Relaxed structures: CdCoC2O6

One point defect at a time was put into CdCoC2O6: Co vacancy; Cd-on-Co antisite; F interstitial. The perfect cell has 40 atoms. Its lattice was held, and the atoms relaxed.

CdCoC2O6 (R-3), spin-polarized, relaxed in PBEsol:
{"group": "R-3", "cell": {"a": 4.779, "c": 15.439}, "sites": [["C", "6c", 0, 0, 0.2439], ["Cd", "3a", 0, 0, 0], ["Co", "3b", 0, 0, 0.5], ["O", "18f", 0.0227, 0.2807, 0.2444]]}

A neutral Co vacancy in CdCoC2O6 (R-3), 40-atom cell, spin-polarized, relaxed in PBEsol:
39
Lattice="0 -5.5185 -5.1464 -4.7791 2.7592 -5.1464 4.7791 2.7592 -5.1464" pbc="T T T"
O 0.801 -1.084 -11.808
C 0.066 -0.009 -11.77
O 0.608 1.156 -11.766
O -1.212 -0.133 -11.686
O 1.699 -0.389 -9.205
O -0.451 1.719 -9.224
O -1.141 -1.354 -9.095
C 2.432 -1.377 -8.985
O 1.906 -2.571 -8.894
C -2.373 -1.472 -8.931
O 3.741 -1.275 -8.894
O -3.143 -0.417 -8.924
C 0.026 2.838 -8.945
O -0.719 3.913 -8.85
O -2.975 -2.65 -8.824
O 1.335 2.95 -8.823
O 0.724 -3.916 -6.604
O -1.33 -2.953 -6.631
O -3.736 1.272 -6.561
O -1.901 2.568 -6.56
O 2.98 2.648 -6.631
C -0.021 -2.841 -6.509
O 3.148 0.414 -6.53
C -2.427 1.374 -6.47
C 2.378 1.469 -6.524
O 1.146 1.352 -6.36
O 0.456 -1.721 -6.231
O -1.695 0.387 -6.249
Cd -2.387 -1.381 -5.154
Cd 2.392 -1.381 -5.154
Cd 0.002 2.758 -5.154
O 1.217 0.13 -3.768
O -0.603 -1.158 -3.689
C -0.062 0.007 -3.685
O -0.796 1.082 -3.646
Co 0.002 -2.761 -2.581
Co -2.387 1.378 -2.581
Co 2.392 1.378 -2.581
Cd 0.002 -0.001 -0.008

A neutral Cd-on-Co antisite in CdCoC2O6 (R-3), 40-atom cell, spin-polarized, relaxed in PBEsol:
{"group": "R-3", "cell": {"a": 9.558, "c": 15.439}, "sites": [["C", "6c", 0, 0, 0.2426], ["C", "18f", 0.0072, 0.5044, 0.7535], ["Cd", "3a", 0, 0, 0], ["Cd", "3b", 0, 0, 0.5], ["Cd", "9e", 0, 0.5, 0], ["Co", "9d", 0, 0.5, 0.5], ["O", "18f", 0.0099, 0.8702, 0.7569], ["O", "18f", 0.0138, 0.3731, 0.7565], ["O", "18f", 0.023, 0.8259, 0.0893], ["O", "18f", 0.0406, 0.2019, 0.5868]]}

A neutral Cd-on-Co antisite in CdCoC2O6 (R-3), 40-atom cell, spin-polarized, relaxed in r2SCAN:
{"group": "R-3", "cell": {"a": 9.592, "c": 15.55}, "sites": [["C", "6c", 0, 0, 0.2429], ["C", "18f", 0.0066, 0.5039, 0.7533], ["Cd", "3a", 0, 0, 0], ["Cd", "3b", 0, 0, 0.5], ["Cd", "9e", 0, 0.5, 0], ["Co", "9d", 0, 0.5, 0.5], ["O", "18f", 0.0095, 0.8709, 0.7565], ["O", "18f", 0.0131, 0.3734, 0.7561], ["O", "18f", 0.0246, 0.8262, 0.0889], ["O", "18f", 0.041, 0.2024, 0.5866]]}

A neutral F interstitial in CdCoC2O6 (R-3), 40-atom cell, spin-polarized, relaxed in PBEsol:
41
Lattice="0 -5.5185 -5.1464 -4.7791 2.7592 -5.1464 4.7791 2.7592 -5.1464" pbc="T T T"
O -1.28 -0.1 -11.915
O 0.734 -1.095 -11.751
C 0.015 -0.033 -11.779
O 0.539 1.138 -11.634
Cd -2.34 1.356 -10.368
Cd 4.731 -2.724 -10.325
O -1.134 -1.265 -9.368
C -2.387 -1.381 -9.096
O -3.151 -0.329 -9.111
O 1.892 -2.613 -8.954
O 1.69 -0.393 -9.027
O -2.941 -2.535 -8.903
C 2.444 -1.429 -8.944
O 3.721 -1.31 -8.91
O -0.607 1.573 -8.914
C -0.045 2.731 -8.884
O 1.228 2.831 -8.864
O -0.772 3.822 -8.934
Co 0.029 -0.098 -7.894
Co -4.68 0.009 -7.751
F -1.624 -0.594 -7.104
O 0.705 -1.665 -6.665
O -1.812 2.784 -6.739
O 0.981 -3.879 -6.595
C 0.188 -2.834 -6.558
O 3.163 0.283 -6.601
O 1.108 1.164 -6.567
C 2.391 1.319 -6.572
O -3.674 1.456 -6.604
O 2.901 2.502 -6.516
O -1.057 -3.039 -6.346
C -2.448 1.727 -6.287
O -1.782 1.071 -5.453
Cd -2.281 -1.305 -5.167
Cd 0.011 2.63 -5.215
O -0.395 -1.112 -3.812
O 1.443 0.166 -3.769
C 0.144 0.048 -3.637
O -0.53 1.093 -3.397
Co 2.451 1.408 -2.68
Co -2.351 1.379 -2.599

A neutral F interstitial in CdCoC2O6 (R-3), 40-atom cell, spin-polarized, relaxed in r2SCAN (doubtful):
41
Lattice="0 -5.5378 -5.1832 -4.7959 2.7689 -5.1832 4.7959 2.7689 -5.1832" pbc="T T T"
O -1.208 -0.051 -11.928
O 0.781 -1.047 -11.787
C 0.072 0.021 -11.832
O 0.628 1.186 -11.758
Cd -2.351 1.337 -10.455
O -1.136 -1.326 -9.359
O 1.877 -2.549 -9.096
C -2.398 -1.4 -9.12
C 2.436 -1.389 -9.064
O -3.118 -0.329 -9.109
O 1.703 -0.33 -9.101
O -0.541 1.535 -9.063
O -0.682 3.767 -9.088
O 3.709 -1.28 -9.03
C 0.023 2.693 -8.98
O -2.978 -2.532 -8.94
O 1.286 2.75 -8.823
Co 0.083 -0.11 -7.989
Co -4.706 0.016 -7.812
F -1.52 -0.351 -7.135
O -1.82 2.678 -6.801
O 0.669 -1.669 -6.722
O 3.153 0.274 -6.681
C 0.109 -2.822 -6.58
O 1.104 1.14 -6.619
C 2.386 1.304 -6.628
O -3.687 1.417 -6.639
O 0.875 -3.852 -6.481
O -1.166 -2.946 -6.497
O 2.883 2.482 -6.548
C -2.471 1.692 -6.276
O -1.896 1.094 -5.337
Cd -0.013 2.62 -5.286
Cd -2.278 -1.258 -5.248
Cd 4.73 2.773 -5.216
O 1.399 0.097 -3.922
O -0.455 -1.152 -3.832
C 0.131 -0.006 -3.699
O -0.497 1.045 -3.381
Co 2.446 1.416 -2.715
Co -2.356 1.373 -2.642
